Relaxed structures from a DFT study of Cl on Sb's site in AlSb (F-43m)

They can include metastable forms and reference structures, such as a clean host or a free molecule. Learned potentials proposed many of the starting structures, and made any amorphous part.

A periodic cell (Al27ClSb26, charge -3, net moment 1 μB), relaxed in r2SCAN+rVV10 with forces of up to 0.22 eV/Å left:
54
Lattice="9.2372 0 -9.2372 0 9.2372 -9.2372 9.2372 9.2372 0" pbc="T T T"
Al 9.656 9.237 -17.93
Sb 13.978 13.929 -16.933
Sb 16.934 16.931 -16.852
Al 11.233 9.704 -15.815
Al 12.312 15.328 -15.376
Al 6.142 9.188 -15.296
Al 9.583 11.777 -15.312
Al 15.283 12.18 -15.348
Al 18.382 15.311 -15.307
Sb 13.592 10.569 -14.054
Sb 10.611 7.826 -13.944
Sb 10.771 13.772 -13.857
Sb 16.877 13.7 -13.794
Sb 13.839 16.856 -13.787
Sb 7.626 10.772 -13.739
Al 12.361 6.436 -12.544
Al 12.374 12.241 -12.351
Al 15.445 9.444 -12.338
Al 9.3 15.419 -12.331
Al 12.294 18.427 -12.267
Al 9.267 3.008 -12.211
Al 9.123 9.173 -12.209
Al 15.388 15.293 -12.244
Sb 10.836 4.873 -11.058
Sb 13.909 7.799 -10.818
Sb 4.639 10.772 -10.775
Sb 10.749 10.764 -10.764
Sb 7.717 13.901 -10.774
Sb 13.91 13.708 -10.698
Sb 10.795 16.911 -10.686
Sb 7.647 7.599 -10.642
Sb 17.184 10.602 -10.544
Al 6.335 3.004 -9.164
Al 9.285 6.04 -9.19
Al 3.19 6.142 -9.206
Al 15.452 6.263 -9.243
Al 12.335 9.254 -9.223
Al 9.236 12.329 -9.216
Al 6.088 9.165 -9.135
Cl 10.915 2.718 -8.453
Sb 10.805 7.671 -7.691
Sb 7.694 10.759 -7.687
Sb 10.773 13.879 -7.667
Sb 4.466 7.804 -7.556
Sb 13.891 10.764 -7.646
Sb 7.924 4.415 -7.535
Al 6.232 6.164 -6.292
Al 3.093 3.094 -6.138
Al 9.243 9.206 -6.142
Sb 4.651 4.701 -4.669
Sb 7.683 7.706 -4.597
Sb 10.797 10.76 -4.603
Al 6.122 3.136 -3.057
Al 3.344 3.515 -0.367

A periodic cell (Al64ClSb63, charge -3, net moment 1 μB), relaxed in r2SCAN+rVV10 with forces of up to 0.15 eV/Å left:
128
Lattice="-12.3163 0 12.3163 0 12.3163 12.3163 -12.3163 12.3163 0" pbc="T T T"
Al -12.318 12.669 0.524
Al -11.819 14.294 2.593
Al -6.123 3.08 3.062
Al -9.239 6.192 3.067
Al -12.352 9.248 3.118
Al -9.763 12.655 3.083
Sb -13.735 13.759 4.494
Sb -4.547 4.632 4.555
Sb -7.67 7.733 4.583
Sb -10.784 10.719 4.682
Al -15.205 15.389 5.969
Al -9.218 3.08 6.148
Al -6.101 6.176 6.079
Al -9.233 9.207 6.167
Al -12.353 12.245 6.183
Sb -16.746 13.847 7.511
Sb -7.639 4.643 7.635
Sb -13.787 16.95 7.622
Sb -10.761 7.667 7.703
Sb -4.589 7.709 7.668
Sb -7.687 10.777 7.682
Sb -10.773 13.854 7.655
Sb -13.867 10.715 7.752
Al -5.911 3.123 8.995
Al -9.213 6.139 9.212
Al -18.487 9.245 9.249
Al -6.138 9.244 9.218
Al -15.395 12.306 9.236
Al -9.246 12.32 9.211
Al -12.298 15.397 9.201
Al -15.31 18.497 9.177
Al -12.313 9.175 9.269
Al -21.56 12.335 9.296
Sb -19.718 13.896 10.481
Sb -10.774 4.638 10.746
Sb -16.864 16.964 10.716
Sb -13.817 20.055 10.748
Sb -13.839 7.635 10.82
Sb -7.677 7.69 10.757
Sb -16.952 10.791 10.795
Sb -10.767 10.76 10.768
Sb -4.603 10.779 10.768
Sb -7.702 13.847 10.772
Sb -13.839 13.858 10.761
Sb -10.779 16.951 10.77
Al -8.831 3.284 11.918
Al -18.483 6.211 12.318
Al -15.397 9.224 12.301
Al -9.237 9.208 12.315
Al -21.581 9.377 12.342
Al -18.537 12.331 12.324
Al -12.307 12.309 12.307
Al -6.139 12.322 12.32
Al -15.383 15.398 12.298
Al -9.228 15.412 12.307
Al -18.434 18.467 12.289
Al -12.303 18.511 12.318
Al -15.396 21.532 12.314
Al -15.327 3.15 12.352
Al -12.357 6.051 12.405
Cl -21.997 13.819 12.817
Sb -10.771 7.664 13.847
Sb -13.846 10.769 13.845
Sb -7.69 10.761 13.845
Sb -16.934 13.861 13.833
Sb -10.767 13.863 13.848
Sb -4.582 13.853 13.849
Sb -13.85 16.948 13.846
Sb -19.966 16.966 13.847
Sb -16.931 19.992 13.844
Sb -16.947 7.74 13.877
Sb -7.692 16.95 13.858
Sb -10.779 20.065 13.858
Sb -13.91 23.045 13.863
Sb -13.647 4.384 14.011
Sb -20.202 10.994 13.96
Al -15.291 6.103 15.259
Al -18.554 9.361 15.316
Al -12.31 9.21 15.388
Al -15.397 12.318 15.38
Al -9.229 12.308 15.388
Al -18.509 15.346 15.403
Al -12.313 15.404 15.392
Al -21.636 18.37 15.428
Al -15.412 18.453 15.409
Al -18.507 21.494 15.392
Al -15.424 24.563 15.429
Sb -23.244 16.705 16.715
Sb -13.84 7.661 16.915
Sb -16.943 10.789 16.922
Sb -10.77 10.77 16.925
Sb -20.1 13.831 16.901
Sb -13.858 13.864 16.929
Sb -7.682 13.857 16.92
Sb -16.964 16.912 16.935
Sb -10.768 16.947 16.932
Sb -20.059 19.955 16.915
Sb -16.988 23.032 16.947
Sb -13.873 19.985 16.957
Al -15.357 9.246 18.436
Al -18.502 12.355 18.432
Al -21.592 15.465 18.397
Al -24.496 18.422 18.364
Al -12.305 12.323 18.472
Al -15.41 15.39 18.487
Al -18.501 18.46 18.484
Al -12.327 18.452 18.496
Al -21.541 21.542 18.476
Al -15.416 21.529 18.496
Al -18.471 24.623 18.476
Sb -13.845 10.793 20.021
Sb -16.95 13.851 20.024
Sb -10.758 13.863 20.013
Sb -20.053 16.942 20.027
Sb -13.859 16.91 20.043
Sb -16.961 19.995 20.032
Sb -23.118 20.061 20.025
Sb -20.033 23.109 20.03
Al -15.36 12.356 21.577
Al -12.328 15.346 21.592
Al -18.484 15.414 21.556
Al -21.56 18.528 21.559
Al -15.411 18.461 21.575
Al -24.553 21.687 21.634
Sb -16.954 16.94 23.126
Sb -20.057 20.081 23.132
Sb -13.831 13.831 23.177
Sb -23.193 23.324 23.283

A periodic cell (Al64ClSb63, charge -1, net moment 1 μB), relaxed in r2SCAN+rVV10:
128
Lattice="-12.3163 0 12.3163 0 12.3163 12.3163 -12.3163 12.3163 0" pbc="T T T"
Al -11.769 12.268 0.546
Al -9.781 12.266 2.542
Al -6.146 3.073 3.076
Al -6.207 9.28 3.072
Sb -13.78 13.88 4.536
Sb -4.62 4.636 4.613
Sb -7.707 7.698 4.61
Sb -10.798 10.752 4.557
Al -3.047 3.087 6.118
Al -9.246 9.278 6.111
Al -12.294 12.296 6.114
Al -9.24 3.073 6.17
Al -6.157 6.177 6.159
Al -18.462 12.316 6.17
Sb -10.795 7.742 7.646
Sb -7.7 10.817 7.644
Sb -7.703 4.636 7.696
Sb -4.622 7.731 7.694
Sb -13.875 10.793 7.662
Sb -16.939 13.892 7.694
Sb -10.785 13.857 7.67
Sb -13.86 16.953 7.691
Al -9.229 6.245 9.177
Al -3.086 6.18 9.23
Al -12.332 9.256 9.209
Al -6.146 9.312 9.214
Al -15.415 12.316 9.221
Al -9.242 12.319 9.212
Al -12.323 15.391 9.218
Al -9.249 18.435 9.189
Al -6.198 3.087 9.269
Sb -10.818 4.731 10.669
Sb -13.889 7.73 10.745
Sb -7.683 7.752 10.754
Sb -16.974 10.793 10.761
Sb -10.786 10.786 10.761
Sb -4.58 10.827 10.761
Sb -13.874 13.857 10.761
Sb -7.705 13.857 10.764
Sb -10.791 16.93 10.764
Sb -16.942 16.953 10.773
Sb -13.86 20.03 10.773
Sb -20.098 13.881 10.853
Al -9.17 3.41 12.232
Al -12.339 6.212 12.293
Al -6.112 6.24 12.299
Al -15.425 9.257 12.302
Al -9.239 9.26 12.31
Al -3.044 9.292 12.31
Al -18.523 12.297 12.342
Al -12.33 12.318 12.303
Al -6.146 12.329 12.304
Al -15.417 15.39 12.311
Al -9.242 15.393 12.303
Al -6.121 18.42 12.309
Al -12.324 18.476 12.31
Sb -13.963 4.73 13.815
Sb -16.988 7.743 13.839
Sb -10.785 7.72 13.848
Sb -20.08 10.755 13.839
Sb -13.873 10.787 13.847
Sb -7.697 10.801 13.85
Sb -10.789 13.859 13.845
Cl -23.131 15.134 13.816
Sb -13.871 16.93 13.843
Sb -16.965 13.857 13.85
Sb -4.599 13.854 13.855
Sb -7.696 16.921 13.854
Sb -19.93 17.045 13.887
Sb -10.784 20.008 13.852
Sb -16.903 20.07 13.857
Sb -13.794 23.072 13.866
Al -15.455 6.245 15.404
Al -9.228 6.219 15.406
Al -12.323 9.261 15.394
Al -6.144 9.273 15.395
Al -15.421 12.319 15.392
Al -9.239 12.332 15.393
Al -18.571 15.314 15.418
Al -12.33 15.393 15.391
Al -15.447 18.434 15.385
Al -9.245 18.465 15.388
Al -12.374 21.474 15.447
Al -15.353 24.612 15.364
Al -12.4 3.408 15.464
Sb -20.297 13.698 16.655
Sb -13.878 7.752 16.95
Sb -16.989 10.817 16.935
Sb -10.783 10.801 16.937
Sb -13.87 13.858 16.928
Sb -7.687 13.856 16.945
Sb -16.994 16.884 16.916
Sb -10.778 16.921 16.937
Sb -20.001 20.062 16.949
Sb -16.905 23.111 16.943
Sb -23.062 17.043 17.021
Sb -13.895 19.913 16.965
Al -18.599 12.432 18.352
Al -21.532 15.313 18.382
Al -12.333 6.239 18.52
Al -15.418 9.313 18.487
Al -9.237 9.273 18.489
Al -12.329 12.329 18.487
Al -15.425 15.386 18.477
Al -12.324 18.42 18.512
Al -18.49 18.457 18.461
Al -15.398 21.519 18.469
Sb -16.949 13.818 20.001
Sb -10.777 13.854 20.034
Sb -20.035 16.885 19.958
Sb -16.941 19.986 20.009
Sb -23.092 20.071 20.046
Sb -20.005 23.111 20.044
Sb -13.871 10.828 20.053
Sb -13.854 16.869 20.056
Al -18.473 15.386 21.525
Al -15.401 18.439 21.549
Al -12.321 9.292 21.589
Al -12.351 15.307 21.637
Al -18.482 21.519 21.553
Al -21.585 24.612 21.595
Al -15.292 12.445 21.657
Sb -16.893 16.869 23.096
Sb -19.985 19.914 23.058
Sb -23.081 23.07 23.155
Sb -13.583 13.687 23.366
Al -15.311 15.306 24.598
Al -21.503 21.474 24.58

A periodic cell (Al64ClSb63, charge +2), relaxed in r2SCAN+rVV10:
128
Lattice="-12.3163 0 12.3163 0 12.3163 12.3163 -12.3163 12.3163 0" pbc="T T T"
Al -12.268 12.242 0.028
Al -3.11 6.195 3.101
Al -6.164 9.236 3.093
Al -9.234 12.213 3.067
Al -0.295 3.386 3.374
Sb -4.634 4.628 4.619
Sb -7.71 7.698 4.614
Sb -10.82 10.771 4.608
Sb -13.891 13.82 4.657
Al -6.179 12.307 6.144
Al -6.161 0.007 6.155
Al -3.106 3.113 6.186
Al -6.166 6.173 6.164
Al -0.022 6.195 6.191
Al -9.231 9.243 6.153
Al -3.092 9.247 6.171
Al -12.303 12.319 6.196
Al -9.236 15.369 6.19
Sb -7.709 4.627 7.695
Sb -10.792 7.711 7.685
Sb -4.626 7.704 7.704
Sb -13.866 10.779 7.698
Sb -7.708 10.782 7.698
Sb -16.941 13.856 7.705
Sb -10.78 13.858 7.725
Sb -13.857 16.945 7.715
Al -6.146 3.111 9.224
Al -9.225 6.192 9.22
Al -3.086 6.173 9.246
Al -12.318 9.247 9.237
Al -6.154 9.25 9.235
Al -0.014 9.238 9.244
Al -15.392 12.324 9.242
Al -6.159 15.379 9.242
Al -9.24 18.454 9.237
Al -9.235 12.312 9.253
Al -3.057 12.307 9.266
Al -12.324 15.401 9.255
Sb -19.986 13.808 10.746
Sb -10.832 4.648 10.752
Sb -13.866 7.707 10.768
Sb -7.699 7.717 10.779
Sb -16.934 10.774 10.764
Sb -10.787 10.783 10.78
Sb -4.617 10.783 10.787
Sb -13.86 13.858 10.785
Sb -7.702 13.855 10.787
Sb -16.934 16.942 10.788
Sb -10.775 16.928 10.786
Sb -13.852 20.014 10.789
Al -8.99 3.326 12.064
Al -12.311 6.218 12.326
Al -6.142 6.191 12.305
Al -15.398 9.244 12.316
Al -3.07 9.246 12.311
Al -9.233 9.261 12.314
Al -18.437 12.311 12.328
Al -12.32 12.321 12.322
Al -6.168 12.31 12.319
Al -15.389 15.402 12.317
Al -9.245 15.385 12.325
Al -3.104 15.365 12.314
Al -12.321 18.46 12.319
Al -6.156 18.453 12.319
Al -9.23 21.495 12.302
Sb -13.897 4.659 13.805
Sb -16.952 7.71 13.843
Sb -20.014 10.755 13.811
Cl -23.068 13.462 13.792
Sb -10.78 7.737 13.86
Sb -13.863 10.782 13.851
Sb -7.699 10.783 13.868
Sb -16.917 13.855 13.857
Sb -10.784 13.853 13.864
Sb -4.641 13.857 13.862
Sb -13.856 16.928 13.864
Sb -7.705 16.928 13.856
Sb -19.993 16.961 13.91
Sb -16.922 20.028 13.87
Sb -10.778 19.994 13.856
Sb -13.84 23.094 13.892
Al -9.247 6.217 15.391
Al -6.157 9.246 15.399
Al -12.326 9.262 15.406
Al -15.39 12.309 15.401
Al -9.243 12.319 15.399
Al -3.111 12.316 15.383
Al -18.448 15.372 15.401
Al -12.322 15.385 15.401
Al -6.174 15.399 15.404
Al -15.4 18.46 15.396
Al -9.24 18.46 15.399
Al -12.327 21.503 15.4
Sb -13.861 7.718 16.94
Sb -16.941 10.782 16.932
Sb -10.773 10.782 16.942
Sb -13.861 13.849 16.939
Sb -20.072 13.858 16.879
Sb -7.705 13.856 16.939
Sb -16.937 16.926 16.944
Sb -10.785 16.928 16.934
Sb -20.004 20.021 16.946
Sb -13.867 19.993 16.947
Sb -16.933 23.095 16.945
Sb -23.042 16.975 16.977
Al -9.238 9.242 18.476
Al -12.322 12.31 18.469
Al -15.401 15.378 18.479
Al -9.238 15.4 18.467
Al -18.473 18.467 18.478
Al -12.316 18.459 18.478
Al -15.395 21.547 18.476
Sb -13.853 10.782 20.02
Sb -16.936 13.841 20.022
Sb -10.777 13.854 19.996
Sb -20.007 16.924 20.014
Sb -13.863 16.923 20.016
Sb -23.081 20.026 20.032
Sb -16.929 20.004 20.013
Sb -20.001 23.087 20.01
Al -9.25 12.305 21.515
Al -12.323 15.368 21.53
Al -18.469 21.542 21.549
Al -15.394 18.464 21.554
Sb -16.929 16.922 23.089
Sb -19.998 19.986 23.078
Sb -23.056 23.076 23.095
Sb -13.791 13.851 23.158

A periodic cell (Al64ClSb63), relaxed in r2SCAN+rVV10:
128
Lattice="-12.3163 0 12.3163 0 12.3163 12.3163 -12.3163 12.3163 0" pbc="T T T"
Al -6.144 3.072 3.077
Al -6.116 9.164 3.093
Al -9.183 11.986 3.13
Al -15.303 12.4 3.095
Sb -13.568 14.024 4.328
Sb -4.59 4.603 4.607
Sb -7.684 7.648 4.632
Sb -10.82 10.662 4.696
Al -15.28 15.35 6.033
Al -6.196 12.313 6.121
Al -12.33 12.401 6.062
Al -9.243 3.072 6.177
Al -6.14 6.109 6.176
Al -9.22 9.164 6.203
Al -3.09 9.241 6.165
Al -15.393 9.262 6.157
Al -18.454 12.346 6.182
Sb -13.854 10.856 7.638
Sb -7.707 4.601 7.728
Sb -10.795 7.671 7.733
Sb -4.62 7.684 7.697
Sb -7.699 10.768 7.692
Sb -16.939 13.931 7.694
Sb -10.773 13.858 7.671
Sb -13.854 16.915 7.662
Al -15.397 6.189 9.235
Al -6.147 9.241 9.232
Al -18.484 9.263 9.233
Al -12.318 9.314 9.188
Al -15.425 12.345 9.206
Al -9.232 12.328 9.222
Al -12.318 15.388 9.217
Al -15.418 18.422 9.218
Al -12.337 21.479 9.192
Al -12.301 3.088 9.277
Al -9.23 6.155 9.269
Al -3.042 12.315 9.274
Al -21.546 12.398 9.331
Al -18.598 15.35 9.356
Sb -13.91 7.828 10.72
Sb -10.826 4.688 10.81
Sb -7.699 7.725 10.781
Sb -10.774 10.804 10.77
Sb -4.61 10.773 10.783
Sb -16.999 10.855 10.772
Sb -13.872 13.863 10.76
Sb -7.684 13.86 10.763
Sb -16.972 16.917 10.785
Sb -10.774 16.92 10.759
Sb -13.875 19.964 10.761
Sb -20.311 14.027 11.061
Al -12.385 6.29 12.248
Al -15.358 3.088 12.336
Al -6.191 6.154 12.314
Al -15.448 9.314 12.306
Al -9.241 9.265 12.322
Al -12.325 12.338 12.306
Al -6.144 12.33 12.315
Al -18.576 12.402 12.295
Al -15.416 15.387 12.316
Al -9.232 15.39 12.305
Al -12.327 18.438 12.307
Al -15.44 21.481 12.301
Al -9.224 21.466 12.3
Al -12.375 24.304 12.263
Al -9.779 3.289 12.848
Sb -13.823 4.688 13.807
Sb -16.905 7.673 13.83
Sb -19.937 10.66 13.807
Sb -7.685 16.919 13.847
Sb -10.781 7.725 13.852
Sb -13.867 10.805 13.852
Sb -7.692 10.807 13.855
Cl -23.092 12.734 13.854
Sb -16.968 13.858 13.855
Sb -10.781 13.868 13.853
Sb -4.594 13.86 13.854
Sb -13.874 16.919 13.86
Sb -20.055 17 13.899
Sb -16.97 19.988 13.877
Sb -10.779 19.964 13.855
Sb -13.934 22.976 13.904
Al -11.789 3.289 14.861
Al -15.37 6.157 15.395
Al -12.319 9.264 15.387
Al -6.112 9.313 15.4
Al -15.415 12.329 15.394
Al -9.236 12.338 15.4
Al -18.52 15.403 15.374
Al -12.327 15.39 15.402
Al -15.423 18.443 15.406
Al -9.231 18.438 15.402
Al -12.332 21.466 15.414
Al -9.178 6.289 15.455
Sb -20.107 13.82 16.842
Sb -13.858 7.724 16.93
Sb -16.945 10.77 16.929
Sb -10.785 10.804 16.937
Sb -13.873 13.859 16.945
Sb -7.691 13.865 16.946
Sb -16.977 16.915 16.947
Sb -10.785 16.92 16.949
Sb -23.05 17.002 16.897
Sb -16.878 23.171 16.935
Sb -13.887 19.967 16.965
Sb -19.97 20.144 16.983
Al -12.327 6.152 18.44
Al -21.576 15.402 18.43
Al -9.243 9.312 18.519
Al -12.325 12.328 18.486
Al -15.414 15.394 18.486
Al -12.327 18.444 18.503
Al -18.481 18.507 18.47
Sb -13.855 10.77 20.021
Sb -16.936 13.826 20.013
Sb -10.786 13.857 20.039
Sb -20.003 16.913 19.973
Sb -13.873 16.913 20.048
Sb -23.08 19.984 19.977
Sb -16.939 20.039 20.011
Sb -20.023 23.172 20.067
Al -18.462 15.395 21.537
Al -21.547 18.443 21.523
Sb -23.054 22.976 23.017
Sb -16.9 16.915 23.077
Sb -19.988 19.968 23.06
Sb -13.766 13.824 23.186
Al -18.451 18.443 24.619

A periodic cell (Al64ClSb63, charge -2), relaxed in r2SCAN+rVV10:
128
Lattice="-12.3163 0 12.3163 0 12.3163 12.3163 -12.3163 12.3163 0" pbc="T T T"
Al -0.156 0.338 0.403
Al -11.867 14.042 2.62
Al -9.236 6.183 3.064
Al -9.64 12.666 3.226
Sb -4.546 4.613 4.544
Sb -13.768 13.722 4.529
Sb -7.662 7.721 4.573
Sb -10.786 10.709 4.677
Al -15.234 15.381 5.993
Al -9.219 3.082 6.139
Al -6.092 6.171 6.071
Al -9.214 9.202 6.158
Al -12.353 12.226 6.203
Sb -16.766 13.824 7.524
Sb -7.633 4.639 7.62
Sb -13.786 16.927 7.626
Sb -10.762 7.68 7.687
Sb -4.589 7.7 7.666
Sb -7.686 10.77 7.685
Sb -10.769 13.838 7.66
Sb -13.873 10.705 7.765
Al -5.928 3.118 9.003
Al -9.198 6.155 9.184
Al -6.139 9.233 9.216
Al -15.402 12.299 9.248
Al -9.242 12.311 9.219
Al -12.291 15.381 9.208
Al -15.316 18.484 9.17
Al -18.495 9.247 9.255
Al -12.31 9.17 9.275
Al -21.577 12.341 9.304
Al -6.174 15.403 9.255
Sb -19.74 13.899 10.5
Sb -10.76 4.664 10.718
Sb -16.863 16.952 10.712
Sb -13.821 20.032 10.742
Sb -13.843 7.635 10.821
Sb -7.676 7.687 10.754
Sb -16.965 10.788 10.809
Sb -10.765 10.755 10.771
Sb -4.609 10.766 10.766
Sb -7.705 13.836 10.784
Sb -13.84 13.851 10.762
Sb -10.782 16.946 10.772
Al -8.854 3.29 11.921
Al -15.367 3.148 12.336
Al -18.496 6.218 12.321
Al -15.398 9.222 12.306
Al -9.238 9.2 12.313
Al -18.54 12.342 12.333
Al -12.309 12.302 12.307
Al -6.143 12.308 12.322
Al -15.377 15.398 12.298
Al -9.231 15.409 12.31
Al -18.435 18.46 12.278
Al -12.306 18.501 12.317
Al -15.409 21.507 12.297
Al -12.353 6.048 12.389
Al -21.6 9.399 12.359
Cl -22.131 13.883 12.826
Sb -10.768 7.646 13.846
Sb -13.846 10.763 13.849
Sb -7.696 10.752 13.845
Sb -10.765 13.849 13.845
Sb -4.582 13.834 13.846
Sb -16.928 13.862 13.835
Sb -13.849 16.947 13.849
Sb -19.97 16.965 13.84
Sb -16.938 19.984 13.844
Sb -16.926 7.709 13.879
Sb -7.688 16.946 13.856
Sb -10.775 20.053 13.854
Sb -13.926 23.015 13.864
Sb -13.638 4.334 13.961
Sb -20.201 11.003 13.984
Al -15.26 6.062 15.27
Al -18.531 9.346 15.328
Al -12.301 9.203 15.378
Al -15.388 12.321 15.38
Al -9.232 12.299 15.39
Al -18.486 15.371 15.39
Al -12.308 15.399 15.384
Al -6.128 15.38 15.369
Al -21.634 18.359 15.434
Al -15.409 18.456 15.407
Al -18.519 21.482 15.392
Al -12.344 21.547 15.42
Al -15.442 24.54 15.432
Sb -23.207 16.652 16.724
Sb -13.826 7.643 16.905
Sb -16.923 10.779 16.921
Sb -10.775 10.76 16.928
Sb -7.685 13.85 16.917
Sb -13.852 13.866 16.93
Sb -16.958 16.921 16.942
Sb -10.769 16.946 16.924
Sb -20.067 19.947 16.925
Sb -20.022 13.878 16.968
Sb -13.874 19.992 16.952
Sb -17.006 23.019 16.952
Al -24.51 18.379 18.345
Al -15.355 9.221 18.433
Al -21.575 15.468 18.448
Al -18.469 12.325 18.459
Al -12.305 12.321 18.468
Al -15.406 15.393 18.484
Al -18.501 18.46 18.493
Al -12.325 18.458 18.483
Al -21.551 21.534 18.481
Al -15.419 21.529 18.496
Al -18.491 24.612 18.481
Sb -13.846 10.78 20.003
Sb -16.948 13.857 20.029
Sb -10.758 13.863 20.005
Sb -13.862 16.923 20.033
Sb -23.122 20.024 20.013
Sb -16.96 20 20.037
Sb -20.053 23.102 20.044
Sb -20.043 16.953 20.057
Al -15.38 12.324 21.554
Al -12.31 15.375 21.563
Al -21.562 18.532 21.58
Al -15.412 18.463 21.576
Al -24.577 21.657 21.613
Sb -13.884 13.878 23.101
Sb -16.973 16.954 23.121
Sb -20.072 20.103 23.15
Sb -23.23 23.314 23.277

A periodic cell (Al64ClSb63, charge -3, net moment 1 μB), relaxed in r2SCAN+rVV10:
128
Lattice="-12.3163 0 12.3163 0 12.3163 12.3163 -12.3163 12.3163 0" pbc="T T T"
Al -12.37 12.671 0.518
Al -11.84 14.241 2.607
Al -6.115 3.075 3.055
Al -9.232 6.188 3.065
Al -12.348 9.232 3.114
Al -9.757 12.664 3.135
Sb -4.536 4.63 4.543
Sb -13.744 13.746 4.505
Sb -7.66 7.731 4.574
Sb -10.783 10.703 4.682
Al -15.215 15.385 5.976
Al -9.215 3.083 6.146
Al -6.091 6.178 6.069
Al -9.225 9.196 6.165
Al -12.355 12.236 6.179
Al -18.476 12.31 6.169
Sb -16.757 13.851 7.52
Sb -7.635 4.652 7.623
Sb -10.766 13.84 7.645
Sb -13.778 16.946 7.612
Sb -10.766 7.671 7.699
Sb -4.585 7.708 7.663
Sb -7.687 10.777 7.673
Sb -13.873 10.718 7.755
Al -5.921 3.137 9.004
Al -9.204 6.151 9.203
Al -2.986 6.18 9.167
Al -6.132 9.252 9.21
Al -15.406 12.309 9.238
Al -9.244 12.314 9.209
Al -12.29 15.391 9.192
Al -6.172 15.41 9.244
Al -12.313 3.044 9.271
Al -18.49 9.246 9.253
Al -12.32 9.176 9.27
Al -21.567 12.337 9.31
Sb -19.727 13.908 10.49
Sb -10.766 4.659 10.741
Sb -7.671 7.702 10.749
Sb -16.856 16.972 10.715
Sb -13.809 20.051 10.738
Sb -13.847 7.638 10.822
Sb -16.962 10.795 10.801
Sb -10.766 10.756 10.766
Sb -4.596 10.777 10.766
Sb -7.697 13.836 10.776
Sb -13.837 13.859 10.753
Sb -10.777 16.947 10.764
Al -8.837 3.295 11.925
Al -15.331 3.148 12.345
Al -18.488 6.219 12.32
Al -15.408 9.228 12.304
Al -9.236 9.206 12.314
Al -18.549 12.337 12.332
Al -12.31 12.308 12.302
Al -6.132 12.315 12.323
Al -15.381 15.4 12.294
Al -9.227 15.409 12.303
Al -18.434 18.476 12.281
Al -12.303 18.506 12.31
Al -15.395 21.522 12.304
Al -12.365 6.056 12.405
Al -21.592 9.389 12.354
Cl -22.043 13.872 12.857
Sb -13.849 10.769 13.845
Sb -7.688 10.757 13.844
Sb -4.569 13.844 13.845
Sb -16.936 13.866 13.832
Sb -10.766 13.856 13.844
Sb -13.848 16.947 13.843
Sb -19.97 16.986 13.844
Sb -16.929 19.993 13.842
Sb -16.958 7.743 13.881
Sb -10.774 7.659 13.851
Sb -7.687 16.945 13.854
Sb -10.779 20.053 13.858
Sb -13.912 23.025 13.866
Sb -13.649 4.371 13.999
Sb -20.217 11.005 13.98
Al -15.282 6.102 15.242
Al -18.552 9.373 15.317
Al -12.307 9.214 15.385
Al -15.394 12.326 15.377
Al -9.224 12.308 15.388
Al -18.508 15.364 15.39
Al -12.307 15.405 15.386
Al -21.643 18.372 15.441
Al -15.411 18.453 15.405
Al -18.507 21.492 15.395
Al -15.42 24.554 15.433
Sb -23.239 16.682 16.72
Sb -13.827 7.644 16.905
Sb -16.928 10.783 16.92
Sb -10.768 10.77 16.926
Sb -20.074 13.843 16.909
Sb -13.851 13.866 16.928
Sb -7.675 13.858 16.917
Sb -16.961 16.913 16.935
Sb -10.764 16.947 16.928
Sb -20.06 19.955 16.923
Sb -13.876 19.982 16.955
Sb -16.993 23.034 16.951
Al -15.349 9.23 18.429
Al -18.49 12.344 18.431
Al -21.585 15.462 18.405
Al -24.476 18.417 18.356
Al -12.3 12.326 18.472
Al -15.407 15.392 18.485
Al -18.5 18.456 18.488
Al -12.328 18.451 18.492
Al -21.543 21.545 18.484
Al -15.418 21.529 18.496
Sb -13.843 10.786 20.008
Sb -16.952 13.85 20.025
Sb -10.754 13.864 20.015
Sb -20.056 16.942 20.036
Sb -13.857 16.91 20.042
Sb -16.957 19.993 20.037
Sb -23.121 20.063 20.034
Sb -20.038 23.11 20.04
Al -15.358 12.346 21.566
Al -21.561 18.538 21.564
Al -15.411 18.454 21.579
Al -24.552 21.697 21.631
Sb -16.964 16.94 23.128
Sb -20.066 20.091 23.144
Sb -13.836 13.843 23.152
Sb -23.215 23.328 23.3
